Relaxed structures: PdAu3Sn2

Biaxial strain was applied to PdAu3Sn2 in the (001) plane. Positive strain is tensile. Indices refer to the conventional cell of the ordered crystal (C2/m). The atoms and the rest of the lattice relaxed, so that the only stress is the imposed one.

PdAu3Sn2 (C2/m), -0.75% biaxial strain in the (001) plane, relaxed in PBE (VASP):
{"group": "C2/m", "cell": {"a": 14.213, "b": 3.443, "c": 10.384, "beta": 99.51}, "sites": [["Au", "2a", 0, 0, 0], ["Au", "2d", 0, 0.5, 0.5], ["Au", "4i", 0.1834, 0.5, 0.6335], ["Au", "4i", 0.1838, 0, 0.1311], ["Pd", "4i", 0.0109, 0, 0.722], ["Sn", "4i", 0.1255, 0.5, 0.8912], ["Sn", "4i", 0.1488, 0.5, 0.3516]]}

PdAu3Sn2 (C2/m), +0.75% biaxial strain in the (001) plane, relaxed in PBE (VASP):
{"group": "C2/m", "cell": {"a": 14.429, "b": 3.495, "c": 10.21, "beta": 100.34}, "sites": [["Au", "2a", 0, 0, 0], ["Au", "2d", 0, 0.5, 0.5], ["Au", "4i", 0.1846, 0.5, 0.6312], ["Au", "4i", 0.1854, 0, 0.1265], ["Pd", "4i", 0.0097, 0, 0.7205], ["Sn", "4i", 0.1241, 0.5, 0.8893], ["Sn", "4i", 0.1479, 0.5, 0.347]]}

PdAu3Sn2 (C2/m), +1.5% biaxial strain in the (001) plane, relaxed in PBE (VASP):
{"group": "C2/m", "cell": {"a": 14.536, "b": 3.521, "c": 10.126, "beta": 100.8}, "sites": [["Au", "2a", 0, 0, 0], ["Au", "2d", 0, 0.5, 0.5], ["Au", "4i", 0.1852, 0.5, 0.6299], ["Au", "4i", 0.186, 0, 0.124], ["Pd", "4i", 0.0087, 0, 0.7197], ["Sn", "4i", 0.1234, 0.5, 0.8878], ["Sn", "4i", 0.1475, 0.5, 0.3444]]}

PdAu3Sn2 (C2/m), +1.5% biaxial strain in the (001) plane, other dimensions held, relaxed in PBE (VASP):
{"group": "C2/m", "cell": {"a": 14.536, "b": 3.521, "c": 10.3, "beta": 100.05}, "sites": [["Au", "2a", 0, 0, 0], ["Au", "2d", 0, 0.5, 0.5], ["Au", "4i", 0.1845, 0.5, 0.6312], ["Au", "4i", 0.1852, 0, 0.1269], ["Pd", "4i", 0.0099, 0, 0.7206], ["Sn", "4i", 0.1237, 0.5, 0.8888], ["Sn", "4i", 0.1476, 0.5, 0.3471]]}
